Relaxed structures: MgYTl

Films of MgYTl with (10-10) faces were cut to different thicknesses. Each has the bulk's composition, and bare surfaces. The in-plane lattice was held at the bulk's, and all atoms relaxed.

MgYTl (P-62m), relaxed in PBE (VASP):
{"group": "P-62m", "cell": {"a": 7.564, "c": 4.672}, "sites": [["Mg", "3g", 0, 0.243, 0.5], ["Tl", "1a", 0, 0, 0], ["Tl", "2d", "1/3", "2/3", 0.5], ["Y", "3f", 0, 0.5694, 0]]}

The (10-10) surface of MgYTl (P-62m), 6.5 Å film, relaxed in PBE (VASP):
9
Lattice="7.5635 0 0 0 4.672 0 0 0 18.6316" pbc="T T F"
Y 5.49 0 6.807
Tl 7.538 2.336 7.057
Mg 2.838 2.336 7.61
Y 0.581 0 9.316
Tl 3.721 0 9.316
Mg 5.566 2.336 9.316
Mg 2.838 2.336 11.022
Tl 7.538 2.336 11.574
Y 5.49 0 11.825

The (10-10) surface of MgYTl (P-62m), 13.1 Å film, relaxed in PBE (VASP):
18
Lattice="7.5635 0 0 0 4.672 0 0 0 25.1734" pbc="T T F"
Y 5.464 0 6.718
Tl 7.495 2.336 6.895
Mg 2.828 2.336 7.601
Y 0.569 0 9.256
Tl 3.763 0 9.337
Mg 5.627 2.336 9.269
Mg 2.874 2.336 10.902
Tl 0.009 2.336 11.479
Y 5.407 0 12.124
Y 1.625 0 13.049
Tl 3.791 2.336 13.694
Mg 6.656 2.336 14.271
Tl 7.545 0 15.836
Y 4.351 0 15.918
Mg 1.845 2.336 15.904
Mg 6.61 2.336 17.573
Tl 3.713 2.336 18.278
Y 1.682 0 18.456

The (10-10) surface of MgYTl (P-62m), 19.6 Å film, relaxed in PBE (VASP):
27
Lattice="7.5635 0 0 0 4.672 0 0 0 31.7153" pbc="T T F"
Y 5.456 0 6.695
Tl 7.488 2.336 6.888
Mg 2.829 2.336 7.572
Y 0.562 0 9.247
Tl 3.764 0 9.32
Mg 5.625 2.336 9.259
Mg 2.871 2.336 10.882
Tl 0.008 2.336 11.467
Y 5.41 0 12.102
Y 1.628 0 13.024
Tl 3.787 2.336 13.67
Mg 6.654 2.336 14.259
Tl 0.007 0 15.858
Y 4.317 0 15.858
Mg 1.842 2.336 15.858
Mg 6.654 2.336 17.457
Tl 3.787 2.336 18.045
Y 1.628 0 18.692
Y 5.41 0 19.613
Tl 0.008 2.336 20.248
Mg 2.871 2.336 20.834
Tl 3.764 0 22.395
Y 0.562 0 22.468
Mg 5.625 2.336 22.456
Mg 2.829 2.336 24.143
Tl 7.488 2.336 24.827
Y 5.456 0 25.02
